Relaxed structures: Pd5Ag

The outermost plane of Pd on both faces of a (010) film of Pd5Ag was replaced by Ni, Pt or Au. The film has 12 atoms in its cell. They relaxed, at the in-plane lattice that an earlier step gave it.

A (010) film of Pd5Ag, about 12 Å thick, relaxed in PBEsol:
12
Lattice="3.8759 0 0 0 3.9207 0 0 0 22.8253" pbc="T T F"
Pd 0 0 6.536
Pd 1.938 1.96 6.551
Ag 1.938 0 8.479
Pd 0 1.96 8.478
Pd 1.938 1.96 10.435
Pd 0 0 10.461
Pd 1.938 0 12.39
Pd 0 1.96 12.364
Pd 0 0 14.347
Ag 1.938 1.96 14.346
Pd 1.938 0 16.274
Pd 0 1.96 16.289

A (010) film of Pd5Ag, about 12 Å thick, relaxed in r2SCAN:
12
Lattice="3.8759 0 0 0 3.9207 0 0 0 22.8253" pbc="T T F"
Pd 0 0 6.422
Pd 1.938 1.96 6.437
Ag 1.938 0 8.41
Pd 0 1.96 8.414
Pd 0 0 10.437
Pd 1.938 1.96 10.412
Pd 1.938 0 12.413
Pd 0 1.96 12.389
Pd 0 0 14.411
Ag 1.938 1.96 14.415
Pd 1.938 0 16.389
Pd 0 1.96 16.403

A (010) film of Pd5Ag, about 12 Å thick, with Ni for the outermost Pd, spin-polarized, relaxed in PBEsol:
12
Lattice="3.8759 0 0 0 3.9207 0 0 0 22.7526" pbc="T T F"
Ni 0 0 6.749
Ni 1.938 1.96 6.745
Ag 1.938 0 8.446
Pd 0 1.96 8.37
Pd 0 0 10.408
Pd 1.938 1.96 10.404
Pd 1.938 0 12.349
Pd 0 1.96 12.344
Ag 1.938 1.96 14.307
Pd 0 0 14.382
Ni 1.938 0 16.008
Ni 0 1.96 16.003

A (010) film of Pd5Ag, about 12 Å thick, with Ni for the outermost Pd, spin-polarized, relaxed in r2SCAN:
12
Lattice="3.8759 0 0 0 3.9207 0 0 0 22.7526" pbc="T T F"
Ni 0 0 6.622
Ni 1.938 1.96 6.616
Pd 0 1.96 8.262
Ag 1.938 0 8.389
Pd 0 0 10.383
Pd 1.938 1.96 10.384
Pd 1.938 0 12.369
Pd 0 1.96 12.369
Ag 1.938 1.96 14.364
Pd 0 0 14.49
Ni 1.938 0 16.136
Ni 0 1.96 16.13

A (010) film of Pd5Ag, about 12 Å thick, with Pt for the outermost Pd, relaxed in PBEsol:
12
Lattice="3.8759 0 0 0 3.9207 0 0 0 22.7526" pbc="T T F"
Pt 0 0 6.467
Pt 1.938 1.96 6.484
Pd 0 1.96 8.415
Ag 1.938 0 8.456
Pd 0 0 10.423
Pd 1.938 1.96 10.4
Pd 0 1.96 12.33
Pd 1.938 0 12.352
Pd 0 0 14.337
Ag 1.938 1.96 14.297
Pt 1.938 0 16.269
Pt 0 1.96 16.286

A (010) film of Pd5Ag, about 12 Å thick, with Pt for the outermost Pd, relaxed in r2SCAN:
12
Lattice="3.8759 0 0 0 3.9207 0 0 0 22.7526" pbc="T T F"
Pt 0 0 6.355
Pt 1.938 1.96 6.377
Pd 0 1.96 8.346
Ag 1.938 0 8.392
Pd 0 0 10.398
Pd 1.938 1.96 10.375
Pd 1.938 0 12.377
Pd 0 1.96 12.355
Pd 0 0 14.407
Ag 1.938 1.96 14.361
Pt 1.938 0 16.375
Pt 0 1.96 16.398

A (010) film of Pd5Ag, about 12 Å thick, with Au for the outermost Pd, relaxed in PBEsol:
12
Lattice="3.8759 0 0 0 3.9207 0 0 0 22.7526" pbc="T T F"
Au 1.938 1.96 6.349
Au 0 0 6.353
Ag 1.938 0 8.423
Pd 0 1.96 8.406
Pd 0 0 10.417
Pd 1.938 1.96 10.408
Pd 1.938 0 12.344
Pd 0 1.96 12.335
Pd 0 0 14.346
Ag 1.938 1.96 14.33
Au 1.938 0 16.404
Au 0 1.96 16.4

A (010) film of Pd5Ag, about 12 Å thick, with Au for the outermost Pd, relaxed in r2SCAN:
12
Lattice="3.8759 0 0 0 3.9207 0 0 0 22.7526" pbc="T T F"
Au 0 0 6.223
Au 1.938 1.96 6.22
Pd 0 1.96 8.324
Ag 1.938 0 8.356
Pd 0 0 10.388
Pd 1.938 1.96 10.385
Pd 1.938 0 12.367
Pd 0 1.96 12.364
Pd 0 0 14.428
Ag 1.938 1.96 14.397
Au 1.938 0 16.532
Au 0 1.96 16.529
